Relaxed structures from a DFT study of La on Ga's site in GaSb (F-43m)

They can include metastable forms and reference structures, such as a clean host or a free molecule. Learned potentials proposed many of the starting structures, and made any amorphous part.

A periodic cell (Ga63LaSb64, charge +1, atomic moments summing to 0.6 μB), relaxed in r2SCAN+rVV10:
128
Lattice="-12.2093 0 12.2093 0 12.2093 12.2093 -12.2093 12.2093 0" pbc="T T T"
Ga -6.034 6.036 0.01
Ga -6.141 3.108 3.06
Ga -9.158 6.194 3.052
Ga -3.24 0.204 3.235
Ga -12.239 9.134 3.172
Sb -4.582 4.603 4.583
Sb -7.62 7.679 4.592
Sb -10.676 10.716 4.59
Sb -13.719 13.798 4.63
Ga -0.009 6.021 6.024
Ga -6.107 0.053 6.103
Ga -9.151 3.108 6.074
Ga -3.062 3.104 6.14
Ga -6.103 6.127 6.107
Ga -15.261 9.16 6.12
Ga -9.17 9.173 6.123
Ga -12.218 12.215 6.121
Ga -6.105 12.195 6.104
Ga -12.204 6.055 6.162
Sb -7.626 4.604 7.631
Sb -10.689 7.632 7.639
Sb -4.584 7.676 7.627
Sb -13.737 10.687 7.639
Sb -7.641 10.699 7.648
Sb -16.783 13.753 7.638
Sb -10.691 13.756 7.635
Sb -13.74 16.831 7.66
Ga -9.013 0.224 9.008
Ga -12.241 3.031 9.211
Ga -6.069 3.105 9.151
Ga -15.261 6.107 9.164
Ga -9.163 6.109 9.166
Ga -3.046 6.19 9.165
Ga -18.308 9.163 9.16
Ga -12.211 9.158 9.165
Ga -6.112 9.174 9.174
Ga -15.262 12.216 9.159
Ga -9.167 12.233 9.168
Ga -12.218 15.275 9.163
Sb -10.684 4.572 10.688
Sb -13.734 7.631 10.686
Sb -7.636 7.633 10.689
Sb -16.782 10.686 10.682
Sb -10.684 10.69 10.684
Sb -4.579 10.72 10.683
Sb -13.735 13.743 10.685
Sb -19.789 13.807 10.713
Sb -7.636 13.759 10.69
Sb -16.757 16.834 10.683
Sb -10.682 16.8 10.681
Sb -13.701 19.924 10.735
La -12.2 23.335 12.05
Ga -15.205 3.014 12.196
Ga -6.171 6.043 12.204
Ga -12.21 6.097 12.207
Ga -21.231 9.104 12.221
Ga -15.255 9.158 12.209
Ga -9.166 9.156 12.21
Ga -18.295 12.215 12.202
Ga -12.209 12.211 12.21
Ga -6.124 12.216 12.216
Ga -21.439 15.206 12.242
Ga -15.255 15.276 12.203
Ga -9.162 15.278 12.219
Ga -12.207 18.314 12.211
Ga -3.166 9.135 12.257
Sb -23.019 13.581 13.6
Sb -13.73 4.572 13.736
Sb -16.779 7.63 13.731
Sb -10.687 7.629 13.732
Sb -13.735 10.69 13.735
Sb -7.642 10.689 13.736
Sb -10.685 13.745 13.736
Sb -16.783 13.757 13.73
Sb -4.633 13.801 13.717
Sb -19.893 16.739 13.739
Sb -13.737 16.801 13.739
Sb -7.662 16.835 13.741
Sb -16.866 19.765 13.744
Sb -10.73 19.919 13.709
Sb -19.826 10.724 13.753
Sb -14.199 22.687 14.217
Ga -21.4 12.278 15.235
Ga -24.399 15.19 15.181
Ga -15.255 6.108 15.258
Ga -9.167 6.099 15.256
Ga -18.295 9.168 15.253
Ga -12.209 9.157 15.254
Ga -6.125 9.156 15.254
Ga -15.249 12.234 15.252
Ga -9.16 12.219 15.263
Ga -18.32 15.262 15.264
Ga -12.199 15.279 15.259
Ga -15.268 18.312 15.271
Sb -22.891 16.72 16.724
Sb -13.729 7.631 16.783
Sb -16.768 10.698 16.777
Sb -10.684 10.687 16.781
Sb -19.835 13.732 16.791
Sb -13.73 13.761 16.785
Sb -7.64 13.759 16.782
Sb -16.793 16.786 16.792
Sb -10.678 16.838 16.76
Sb -19.847 19.833 16.785
Sb -16.848 22.888 16.841
Sb -13.745 19.774 16.864
Ga -15.245 9.169 18.308
Ga -9.163 9.157 18.3
Ga -12.202 12.218 18.295
Ga -21.363 15.258 18.308
Ga -15.267 15.264 18.319
Ga -18.315 18.315 18.314
Sb -22.891 19.745 19.742
Sb -13.742 10.726 19.839
Sb -16.794 13.733 19.835
Sb -10.717 13.813 19.79
Sb -19.839 16.786 19.837
Sb -16.789 19.838 19.845
Sb -19.803 22.908 19.795
Sb -13.746 16.758 19.878
Ga -12.198 9.094 21.226
Ga -15.234 12.288 21.402
Ga -18.311 15.262 21.362
Ga -21.358 18.314 21.362
Sb -22.263 22.477 22.279
Sb -16.74 16.738 22.887
Sb -19.751 19.758 22.896
Sb -13.625 13.649 23.001

A periodic cell (Ga26LaSb27, charge +1, net moment 1 μB), relaxed in HSE06:
54
Lattice="9.157 0 -9.157 0 9.157 -9.157 9.157 9.157 0" pbc="T T T"
Sb 10.507 10.494 -16.983
Sb 13.638 13.665 -16.789
Sb 16.28 16.55 -16.272
Ga 12.163 9.26 -15.311
Ga 15.252 12.24 -15.254
Ga 9.132 6.108 -15.11
Sb 10.677 13.647 -13.852
Sb 10.694 7.703 -13.719
Sb 13.729 10.7 -13.743
Sb 7.663 10.793 -13.673
Sb 13.715 16.822 -13.735
Sb 16.777 13.683 -13.65
Ga 6.109 6.127 -12.195
Ga 12.19 6.148 -12.186
Ga 9.146 9.185 -12.186
Ga 15.296 9.264 -12.171
Ga 12.217 12.24 -12.223
Ga 9.124 3.008 -12.121
Sb 11.334 16.39 -11.321
Sb 10.679 4.585 -10.682
Sb 7.638 7.647 -10.678
Sb 13.726 7.699 -10.688
Sb 10.683 10.732 -10.689
Sb 13.829 13.662 -10.682
Sb 4.651 10.803 -10.641
Sb 7.682 13.87 -10.622
Sb 16.947 10.545 -10.534
La 9.167 17.125 -9.293
Ga 6.204 2.989 -9.179
Ga 9.156 6.102 -9.162
Ga 6.133 9.182 -9.168
Ga 12.184 9.187 -9.152
Ga 9.159 12.231 -9.156
Ga 12.101 2.982 -9.132
Ga 3.213 6.079 -9.149
Ga 15.115 6.094 -9.125
Sb 13.659 10.806 -7.672
Sb 10.611 13.882 -7.684
Sb 7.639 4.582 -7.638
Sb 4.603 7.701 -7.615
Sb 10.67 7.65 -7.647
Sb 7.628 10.73 -7.629
Ga 9.178 2.96 -6.228
Ga 3.023 3.217 -6.136
Ga 6.135 6.139 -6.12
Ga 12.187 6.118 -6.128
Ga 9.17 9.185 -6.13
Ga 5.961 0.296 -5.978
Sb 10.635 10.814 -4.654
Sb 4.577 4.675 -4.579
Sb 7.63 7.702 -4.586
Ga 3.148 0.314 -3.159
Ga 9.171 6.064 -3.217
Ga 6.13 3.206 -3.034

A periodic cell (Ga26LaSb27, charge -1, net moment 1 μB), relaxed in HSE06:
54
Lattice="9.157 0 -9.157 0 9.157 -9.157 9.157 9.157 0" pbc="T T T"
Ga 12.028 12.027 -18.297
Ga 15.124 15.19 -18.096
Sb 10.3 10.36 -17.169
Sb 13.602 13.56 -16.78
Sb 16.759 16.765 -16.581
Ga 12.043 9.285 -15.428
Ga 9.172 12.03 -15.44
Ga 12.201 15.205 -15.27
Ga 9.174 6.088 -15.171
Ga 6.064 9.159 -15.178
Sb 10.693 13.56 -13.867
Sb 13.667 10.669 -13.804
Sb 10.721 7.678 -13.731
Sb 7.636 10.711 -13.715
Sb 16.779 13.728 -13.726
Sb 13.722 16.749 -13.745
Ga 9.385 15.188 -12.337
Ga 9.207 3.163 -12.213
Ga 6.117 6.108 -12.194
Ga 12.259 6.184 -12.174
Ga 3.136 9.162 -12.241
Ga 9.165 9.161 -12.202
Ga 15.299 9.466 -12.169
Ga 12.225 12.185 -12.207
Ga 6.135 12.264 -12.18
Sb 10.748 4.633 -10.668
Sb 7.644 7.638 -10.67
Sb 4.603 10.713 -10.673
Sb 10.691 10.686 -10.656
Sb 13.741 13.728 -10.69
Sb 10.888 16.769 -10.701
Sb 13.742 7.691 -10.6
Sb 7.67 13.792 -10.644
Sb 16.987 10.984 -10.485
Ga 6.097 3.16 -9.109
Ga 3.143 6.089 -9.133
Ga 9.169 6.104 -9.144
Ga 6.114 9.162 -9.145
Ga 12.22 9.186 -9.09
Ga 9.192 12.234 -9.122
Sb 7.643 4.632 -7.567
Sb 10.703 7.632 -7.612
Sb 4.585 7.68 -7.587
Sb 7.661 10.686 -7.619
Sb 13.767 10.723 -7.595
Sb 10.709 13.779 -7.602
Ga 3.086 3.094 -6.07
Ga 9.228 9.186 -6.09
Ga 6.107 12.187 -6.089
Ga 6.144 6.187 -6.05
Sb 7.725 7.688 -4.562
Sb 4.613 4.648 -4.544
Sb 10.72 10.723 -4.541
La 7.911 7.963 -1.24

A periodic cell (Ga26LaSb27, charge -2), relaxed in HSE06:
54
Lattice="9.157 0 -9.157 0 9.157 -9.157 9.157 9.157 0" pbc="T T T"
Ga 15.282 15.344 -18.144
Sb 10.322 10.564 -17.09
Sb 13.719 13.709 -16.788
Sb 16.842 16.824 -16.54
Ga 11.99 9.27 -15.45
Ga 15.37 12.372 -15.175
Ga 6.109 9.171 -15.134
Ga 18.277 15.151 -15.145
Sb 13.585 10.778 -13.944
Sb 10.681 7.67 -13.761
Sb 10.662 13.73 -13.814
Sb 7.629 10.759 -13.652
Sb 13.887 16.648 -13.716
Sb 17.123 13.475 -13.492
Ga 3.251 9.147 -12.393
Ga 15.026 9.323 -12.316
Ga 12.175 6.108 -12.202
Ga 9.155 9.15 -12.19
Ga 12.208 12.257 -12.23
Ga 15.435 15.077 -12.236
Ga 9.304 15.331 -12.225
Sb 16.282 11.411 -11.235
Sb 10.559 4.53 -10.795
Sb 10.97 16.834 -10.785
Sb 7.599 7.641 -10.679
Sb 13.733 7.644 -10.66
Sb 10.683 10.723 -10.691
Sb 4.532 10.765 -10.675
Sb 13.759 13.727 -10.656
Sb 7.695 13.887 -10.623
Ga 3.125 6.114 -9.19
Ga 9.128 6.065 -9.185
Ga 6.097 9.233 -9.171
Ga 12.06 3.087 -9.105
Ga 12.179 9.169 -9.149
Ga 9.198 12.268 -9.131
Ga 6.004 3.032 -9.037
Sb 10.648 7.612 -7.652
Sb 7.579 4.617 -7.59
Sb 4.554 7.725 -7.632
Sb 7.632 10.757 -7.625
Sb 10.72 13.836 -7.638
Sb 13.701 10.631 -7.548
Ga 9.148 2.994 -6.17
Ga 3.077 3.116 -6.12
Ga 12.234 6.132 -6.125
Ga 6.106 6.224 -6.065
Ga 9.201 9.224 -6.119
Sb 4.604 4.641 -4.566
Sb 10.767 10.714 -4.614
Sb 7.651 7.761 -4.516
Ga 6.123 3.168 -2.959
Ga 0.786 1.867 -2.058
La 8.285 8.811 -0.947

A periodic cell (Ga26LaSb27, charge +2), relaxed in DD-RSH-CAM:
54
Lattice="9.157 0 -9.157 0 9.157 -9.157 9.157 9.157 0" pbc="T T T"
Sb 10.461 10.421 -17.024
Sb 13.639 13.602 -16.811
Sb 16.143 16.693 -16.16
Ga 12.151 9.261 -15.329
Ga 15.248 12.212 -15.247
Ga 9.056 6.168 -15.088
Sb 10.659 13.589 -13.853
Sb 10.697 7.709 -13.719
Sb 13.736 10.665 -13.744
Sb 13.713 16.635 -13.728
Sb 7.672 10.815 -13.592
Sb 16.806 13.615 -13.647
Ga 12.186 6.142 -12.19
Ga 9.16 9.163 -12.158
Ga 15.315 9.256 -12.159
Ga 12.227 12.211 -12.236
Ga 6.175 6.036 -12.142
Ga 18.308 12.088 -12.091
Sb 11.346 16.649 -11.365
Sb 10.691 4.554 -10.696
Sb 7.659 7.617 -10.662
Sb 13.718 7.7 -10.696
Sb 10.679 10.747 -10.681
Sb 13.838 13.599 -10.673
Sb 4.742 10.831 -10.626
Sb 7.734 13.984 -10.589
Sb 17.002 10.435 -10.479
Ga 3.246 6.153 -9.257
Ga 9.161 6.043 -9.163
Ga 6.17 9.161 -9.152
Ga 12.159 9.16 -9.164
Ga 15.391 12.076 -9.162
Ga 9.167 12.266 -9.157
La 9.154 16.924 -9.191
Ga 15.087 6.143 -9.07
Sb 10.659 7.617 -7.663
Sb 13.572 10.836 -7.686
Sb 10.576 14.016 -7.746
Sb 7.626 4.553 -7.633
Sb 4.606 7.706 -7.621
Sb 7.647 10.749 -7.637
Ga 9.148 2.904 -6.249
Ga 2.976 3.328 -6.187
Ga 12.135 6.025 -6.184
Ga 9.161 9.158 -6.157
Ga 6.132 6.136 -6.132
Ga 5.827 0.466 -5.85
Sb 10.631 10.84 -4.744
Sb 4.577 4.684 -4.584
Sb 7.623 7.7 -4.602
Ga 3.282 0.494 -3.282
Ga 9.247 6.129 -3.25
Ga 6.175 3.307 -2.992
Ga 2.922 2.921 -0.002

A periodic cell (Ga26LaSb27, charge +1, net moment 1 μB), relaxed in DD-RSH-CAM:
54
Lattice="9.157 0 -9.157 0 9.157 -9.157 9.157 9.157 0" pbc="T T T"
Sb 10.478 10.462 -17.013
Sb 13.63 13.66 -16.791
Sb 16.264 16.547 -16.254
Ga 12.155 9.272 -15.32
Ga 15.252 12.245 -15.254
Ga 9.133 6.113 -15.105
Sb 10.676 13.642 -13.861
Sb 10.7 7.709 -13.721
Sb 13.729 10.703 -13.743
Sb 7.67 10.801 -13.665
Sb 13.714 16.832 -13.737
Sb 16.778 13.68 -13.643
Ga 6.105 6.131 -12.199
Ga 12.191 6.15 -12.186
Ga 9.146 9.182 -12.185
Ga 15.304 9.277 -12.163
Ga 12.217 12.246 -12.224
Ga 9.12 2.998 -12.109
Sb 11.354 16.381 -11.34
Sb 10.681 4.583 -10.683
Sb 7.638 7.643 -10.678
Sb 13.73 7.703 -10.692
Sb 10.685 10.732 -10.692
Sb 13.836 13.659 -10.68
Sb 4.659 10.811 -10.635
Sb 7.689 13.881 -10.614
Sb 16.976 10.515 -10.504
La 9.168 17.063 -9.293
Ga 6.217 2.979 -9.182
Ga 9.156 6.098 -9.162
Ga 6.134 9.18 -9.168
Ga 12.184 9.184 -9.153
Ga 9.159 12.226 -9.155
Ga 12.089 2.97 -9.129
Ga 3.215 6.083 -9.147
Ga 15.112 6.097 -9.124
Sb 13.65 10.815 -7.68
Sb 10.602 13.895 -7.691
Sb 7.638 4.581 -7.635
Sb 10.67 7.648 -7.648
Sb 4.601 7.706 -7.61
Sb 7.626 10.729 -7.627
Ga 9.181 2.948 -6.241
Ga 3.015 3.23 -6.143
Ga 6.136 6.142 -6.118
Ga 12.19 6.121 -6.126
Ga 9.17 9.183 -6.13
Ga 5.958 0.318 -5.977
Sb 10.629 10.823 -4.661
Sb 4.576 4.675 -4.58
Sb 7.626 7.707 -4.581
Ga 3.147 0.331 -3.159
Ga 9.173 6.065 -3.221
Ga 6.136 3.217 -3.028

A periodic cell (Ga26LaSb27), relaxed in DD-RSH-CAM:
54
Lattice="9.157 0 -9.157 0 9.157 -9.157 9.157 9.157 0" pbc="T T T"
Ga 15.178 15.193 -18.103
Sb 10.242 10.291 -17.227
Sb 13.568 13.579 -16.817
Sb 16.686 16.685 -16.42
Ga 11.998 9.232 -15.474
Ga 9.168 11.995 -15.465
Ga 15.236 12.209 -15.277
Ga 9.226 6.041 -15.121
Ga 6.04 9.222 -15.125
Sb 13.597 10.677 -13.876
Sb 10.654 13.586 -13.894
Sb 13.713 16.749 -13.75
Sb 10.735 7.676 -13.704
Sb 7.654 10.735 -13.683
Sb 16.761 13.713 -13.733
Ga 3.185 9.223 -12.265
Ga 15.22 9.412 -12.252
Ga 9.377 15.203 -12.281
Ga 9.228 3.186 -12.239
Ga 6.113 6.11 -12.202
Ga 12.297 6.186 -12.158
Ga 9.163 9.158 -12.191
Ga 12.195 12.208 -12.236
Ga 6.16 12.308 -12.155
Sb 11.049 16.696 -10.761
Sb 10.753 4.642 -10.652
Sb 7.638 7.631 -10.676
Sb 4.635 10.736 -10.657
Sb 10.695 10.697 -10.673
Sb 16.762 11.009 -10.705
Sb 13.74 13.712 -10.711
Sb 13.838 7.713 -10.614
Sb 7.703 13.838 -10.611
Ga 2.844 11.99 -9.15
Ga 6.072 3.186 -9.082
Ga 3.2 6.038 -9.083
Ga 9.171 6.123 -9.144
Ga 6.127 9.159 -9.149
Ga 12.235 9.201 -9.119
Ga 9.195 12.224 -9.12
Sb 7.664 4.641 -7.561
Sb 4.614 7.678 -7.575
Sb 10.694 7.659 -7.62
Sb 7.645 10.699 -7.618
Sb 13.762 10.725 -7.596
Sb 10.714 13.762 -7.6
Ga 3.089 3.091 -6.066
Ga 12.185 6.068 -6.128
Ga 9.198 9.203 -6.078
Ga 6.162 6.187 -6.015
Sb 4.615 4.634 -4.543
Sb 7.704 7.713 -4.473
Sb 10.717 10.725 -4.546
La 8.221 8.152 -0.927

A periodic cell (Ga26LaSb27, charge -1, net moment 1 μB), relaxed in DD-RSH-CAM:
54
Lattice="9.157 0 -9.157 0 9.157 -9.157 9.157 9.157 0" pbc="T T T"
Ga 12.008 12.002 -18.293
Ga 15.126 15.195 -18.089
Sb 10.254 10.314 -17.214
Sb 13.591 13.549 -16.791
Sb 16.77 16.768 -16.564
Ga 12.021 9.292 -15.45
Ga 9.176 12.006 -15.461
Ga 12.203 15.2 -15.27
Ga 9.186 6.084 -15.159
Ga 6.062 9.169 -15.172
Sb 10.683 13.55 -13.879
Sb 13.654 10.659 -13.817
Sb 10.73 7.685 -13.728
Sb 7.639 10.719 -13.71
Sb 16.774 13.726 -13.725
Sb 13.719 16.747 -13.747
Ga 9.393 15.191 -12.335
Ga 9.216 3.168 -12.214
Ga 6.116 6.112 -12.195
Ga 12.267 6.188 -12.174
Ga 3.142 9.17 -12.242
Ga 9.163 9.162 -12.203
Ga 15.3 9.481 -12.168
Ga 12.224 12.187 -12.211
Ga 6.139 12.275 -12.175
Sb 10.757 4.636 -10.662
Sb 7.645 7.637 -10.668
Sb 4.609 10.721 -10.67
Sb 10.693 10.686 -10.661
Sb 13.742 13.727 -10.695
Sb 10.902 16.774 -10.69
Sb 13.755 7.703 -10.606
Sb 7.678 13.802 -10.637
Sb 16.989 10.985 -10.483
Ga 6.096 3.164 -9.101
Ga 3.153 6.085 -9.123
Ga 9.169 6.101 -9.143
Ga 6.113 9.162 -9.147
Ga 12.219 9.188 -9.091
Ga 9.191 12.23 -9.123
Sb 7.649 4.634 -7.558
Sb 10.703 7.627 -7.611
Sb 4.588 7.687 -7.579
Sb 7.656 10.687 -7.618
Sb 13.764 10.724 -7.595
Sb 10.707 13.778 -7.604
Ga 3.083 3.093 -6.072
Ga 9.226 9.188 -6.092
Ga 6.103 12.188 -6.09
Ga 6.144 6.191 -6.041
Sb 4.61 4.645 -4.547
Sb 7.719 7.7 -4.549
Sb 10.719 10.724 -4.543
La 7.923 7.957 -1.228

A periodic cell (Ga26LaSb27, charge -2), relaxed in DD-RSH-CAM:
54
Lattice="9.157 0 -9.157 0 9.157 -9.157 9.157 9.157 0" pbc="T T T"
Ga 15.288 15.349 -18.126
Sb 10.283 10.532 -17.123
Sb 13.718 13.697 -16.79
Sb 16.864 16.842 -16.538
Ga 11.972 9.277 -15.466
Ga 15.385 12.389 -15.16
Ga 6.112 9.174 -15.128
Ga 18.274 15.146 -15.138
Sb 13.58 10.786 -13.965
Sb 10.684 7.669 -13.764
Sb 10.66 13.726 -13.821
Sb 13.895 16.637 -13.71
Sb 7.632 10.766 -13.647
Sb 17.17 13.443 -13.47
Ga 3.251 9.153 -12.401
Ga 15.017 9.332 -12.322
Ga 12.177 6.108 -12.199
Ga 9.154 9.146 -12.19
Ga 12.211 12.259 -12.233
Ga 15.454 15.056 -12.245
Ga 9.314 15.333 -12.221
Ga 6.124 12.329 -12.106
Sb 16.287 11.42 -11.24
Sb 10.543 4.524 -10.816
Sb 10.97 16.848 -10.775
Sb 7.592 7.637 -10.681
Sb 13.747 7.64 -10.659
Sb 10.683 10.724 -10.694
Sb 4.518 10.773 -10.67
Sb 13.768 13.724 -10.655
Sb 7.697 13.901 -10.618
Ga 3.129 6.115 -9.188
Ga 9.127 6.06 -9.19
Ga 6.093 9.238 -9.173
Ga 12.179 9.164 -9.153
Ga 12.035 3.084 -9.099
Ga 9.195 12.269 -9.132
Ga 6.01 3.024 -9.029
Sb 10.642 7.611 -7.652
Sb 7.582 4.618 -7.584
Sb 4.553 7.731 -7.627
Sb 7.625 10.762 -7.62
Sb 10.715 13.842 -7.64
Sb 13.697 10.625 -7.544
Ga 9.155 2.98 -6.182
Ga 3.076 3.123 -6.123
Ga 12.236 6.131 -6.127
Ga 6.111 6.231 -6.059
Ga 9.197 9.227 -6.117
Sb 4.608 4.642 -4.565
Sb 10.755 10.73 -4.613
Sb 7.655 7.767 -4.5
Ga 0.785 1.86 -2.057
La 8.268 8.797 -0.955

A periodic cell (Ga26LaSb27, charge +2), relaxed in HSE06:
54
Lattice="9.157 0 -9.157 0 9.157 -9.157 9.157 9.157 0" pbc="T T T"
Sb 10.501 10.457 -16.983
Sb 13.647 13.611 -16.805
Sb 16.158 16.668 -16.176
Ga 12.163 9.244 -15.316
Ga 15.249 12.205 -15.249
Ga 9.062 6.157 -15.087
Sb 10.666 13.598 -13.844
Sb 10.688 7.704 -13.713
Sb 13.735 10.665 -13.744
Sb 16.799 13.622 -13.654
Sb 13.713 16.632 -13.727
Sb 7.664 10.811 -13.603
Ga 12.183 6.14 -12.189
Ga 9.155 9.168 -12.161
Ga 15.304 9.239 -12.171
Ga 12.225 12.204 -12.233
Ga 6.175 6.036 -12.142
Ga 18.308 12.105 -12.104
Sb 11.333 16.63 -11.35
Sb 10.686 4.557 -10.691
Sb 7.655 7.621 -10.665
Sb 13.71 7.697 -10.691
Sb 10.675 10.743 -10.678
Sb 13.83 13.608 -10.679
Sb 4.729 10.826 -10.635
Sb 7.728 13.971 -10.597
Sb 16.963 10.47 -10.517
Ga 3.246 6.143 -9.25
Ga 9.16 6.053 -9.162
Ga 6.166 9.167 -9.157
Ga 12.161 9.166 -9.159
Ga 15.376 12.093 -9.162
Ga 9.166 12.268 -9.158
La 9.156 16.996 -9.189
Ga 15.084 6.133 -9.079
Sb 10.662 7.62 -7.66
Sb 13.587 10.827 -7.678
Sb 10.585 13.996 -7.737
Sb 7.63 4.555 -7.637
Sb 4.611 7.702 -7.628
Sb 7.649 10.746 -7.641
Ga 9.15 2.923 -6.234
Ga 2.988 3.309 -6.176
Ga 12.137 6.025 -6.184
Ga 9.165 9.164 -6.157
Ga 6.134 6.134 -6.136
Ga 5.858 0.437 -5.878
Sb 10.639 10.833 -4.731
Sb 4.578 4.691 -4.584
Sb 7.629 7.697 -4.61
Ga 3.255 0.469 -3.255
Ga 9.241 6.123 -3.253
Ga 6.166 3.293 -3.001
Ga 2.937 2.939 -0.001

A periodic cell (Ga26LaSb27, charge +1, atomic moments summing to 0.6 μB), relaxed in HSE06:
54
Lattice="9.157 0 -9.157 0 9.157 -9.157 9.157 9.157 0" pbc="T T T"
Sb 10.525 10.511 -16.964
Sb 13.643 13.667 -16.787
Sb 16.295 16.55 -16.287
Ga 12.168 9.25 -15.306
Ga 15.253 12.235 -15.254
Ga 9.134 6.104 -15.11
Sb 10.678 13.649 -13.847
Sb 10.69 7.701 -13.716
Sb 13.73 10.697 -13.742
Sb 7.658 10.788 -13.677
Sb 16.776 13.684 -13.654
Sb 13.714 16.815 -13.734
Ga 6.111 6.125 -12.194
Ga 12.189 6.146 -12.187
Ga 9.143 9.187 -12.185
Ga 15.292 9.253 -12.176
Ga 12.215 12.235 -12.222
Ga 9.127 3.014 -12.129
Sb 11.316 16.396 -11.304
Sb 10.68 4.584 -10.681
Sb 7.638 7.646 -10.678
Sb 13.722 7.697 -10.685
Sb 10.68 10.731 -10.686
Sb 13.824 13.663 -10.684
Sb 16.928 10.563 -10.552
Sb 4.647 10.798 -10.646
Sb 7.678 13.87 -10.626
La 9.166 17.177 -9.292
Ga 6.195 2.994 -9.176
Ga 9.157 6.103 -9.161
Ga 6.133 9.184 -9.169
Ga 9.159 12.237 -9.156
Ga 12.11 2.988 -9.133
Ga 3.214 6.076 -9.149
Ga 15.114 6.093 -9.127
Ga 12.184 9.19 -9.149
Sb 13.664 10.798 -7.665
Sb 10.616 13.879 -7.681
Sb 7.639 4.58 -7.638
Sb 4.605 7.698 -7.619
Sb 10.672 7.65 -7.647
Sb 7.631 10.731 -7.632
Ga 9.175 2.966 -6.22
Ga 3.025 3.212 -6.134
Ga 6.134 6.136 -6.121
Ga 12.185 6.116 -6.129
Ga 9.172 9.188 -6.131
Ga 5.966 0.277 -5.98
Sb 10.641 10.809 -4.65
Sb 4.576 4.674 -4.579
Sb 7.633 7.699 -4.592
Ga 3.147 0.299 -3.159
Ga 9.169 6.062 -3.219
Ga 6.127 3.201 -3.036

A periodic cell (Ga26LaSb27), relaxed in HSE06:
54
Lattice="9.157 0 -9.157 0 9.157 -9.157 9.157 9.157 0" pbc="T T T"
Ga 15.177 15.194 -18.11
Sb 10.31 10.352 -17.16
Sb 13.588 13.598 -16.803
Sb 16.688 16.688 -16.443
Ga 12.029 9.224 -15.442
Ga 9.167 12.028 -15.436
Ga 15.243 12.207 -15.276
Ga 9.21 6.044 -15.134
Ga 6.042 9.203 -15.135
Sb 13.612 10.689 -13.859
Sb 10.667 13.603 -13.875
Sb 10.721 7.669 -13.711
Sb 7.648 10.723 -13.695
Sb 16.766 13.716 -13.732
Sb 13.716 16.752 -13.747
Ga 3.175 9.205 -12.261
Ga 15.219 9.408 -12.255
Ga 9.37 15.202 -12.281
Ga 9.213 3.175 -12.238
Ga 6.113 6.108 -12.201
Ga 12.28 6.179 -12.164
Ga 9.161 9.159 -12.192
Ga 12.196 12.207 -12.227
Ga 6.154 12.288 -12.162
Sb 11.024 16.7 -10.758
Sb 10.738 4.635 -10.659
Sb 7.636 7.633 -10.677
Sb 4.623 10.726 -10.662
Sb 10.692 10.694 -10.669
Sb 16.762 10.99 -10.707
Sb 13.741 13.716 -10.705
Sb 13.822 7.705 -10.624
Sb 7.692 13.82 -10.621
Ga 6.074 3.174 -9.097
Ga 3.187 6.043 -9.098
Ga 9.171 6.127 -9.144
Ga 6.126 9.161 -9.15
Ga 12.238 9.203 -9.116
Ga 2.873 12.024 -9.15
Ga 9.197 12.227 -9.119
Sb 7.658 4.635 -7.576
Sb 4.609 7.672 -7.588
Sb 10.695 7.662 -7.62
Sb 7.649 10.697 -7.62
Sb 13.765 10.725 -7.592
Sb 10.717 13.761 -7.597
Ga 3.095 3.094 -6.061
Ga 12.186 6.075 -6.126
Ga 9.202 9.205 -6.075
Ga 6.158 6.181 -6.031
Sb 4.622 4.639 -4.537
Sb 7.698 7.706 -4.489
Sb 10.722 10.726 -4.543
La 8.199 8.136 -0.949

A periodic cell (Ga26LaSb27, charge -1, atomic moments summing to 0.5 μB), relaxed in HSE06:
54
Lattice="9.157 0 -9.157 0 9.157 -9.157 9.157 9.157 0" pbc="T T T"
Ga 12.035 12.034 -18.301
Ga 15.121 15.186 -18.098
Sb 10.313 10.378 -17.156
Sb 13.604 13.562 -16.775
Sb 16.752 16.758 -16.586
Ga 12.048 9.277 -15.423
Ga 9.168 12.038 -15.433
Ga 12.202 15.208 -15.269
Ga 9.172 6.09 -15.174
Ga 6.065 9.157 -15.181
Sb 10.698 13.563 -13.866
Sb 13.667 10.674 -13.804
Sb 10.718 7.674 -13.728
Sb 7.633 10.707 -13.714
Sb 16.781 13.729 -13.726
Sb 13.723 16.751 -13.744
Ga 9.383 15.184 -12.34
Ga 9.206 3.162 -12.213
Ga 6.116 6.107 -12.195
Ga 12.259 6.182 -12.172
Ga 3.133 9.159 -12.241
Ga 9.164 9.161 -12.201
Ga 15.295 9.464 -12.173
Ga 12.226 12.187 -12.205
Ga 6.136 12.263 -12.179
Sb 10.743 4.634 -10.67
Sb 7.642 7.638 -10.671
Sb 4.603 10.709 -10.676
Sb 10.692 10.685 -10.656
Sb 13.74 13.731 -10.687
Sb 10.883 16.763 -10.708
Sb 13.742 7.689 -10.598
Sb 7.671 13.792 -10.643
Sb 16.983 10.982 -10.489
Ga 6.097 3.159 -9.111
Ga 3.139 6.091 -9.134
Ga 9.168 6.107 -9.144
Ga 6.115 9.162 -9.146
Ga 12.221 9.185 -9.09
Ga 9.193 12.233 -9.122
Sb 7.641 4.632 -7.571
Sb 10.703 7.633 -7.612
Sb 4.589 7.677 -7.59
Sb 7.661 10.686 -7.618
Sb 13.766 10.723 -7.595
Sb 10.71 13.778 -7.602
Ga 3.087 3.094 -6.068
Ga 6.146 6.185 -6.05
Ga 9.228 9.185 -6.09
Ga 6.109 12.188 -6.089
Sb 7.727 7.686 -4.563
Sb 4.615 4.648 -4.542
Sb 10.72 10.723 -4.542
La 7.914 7.968 -1.238
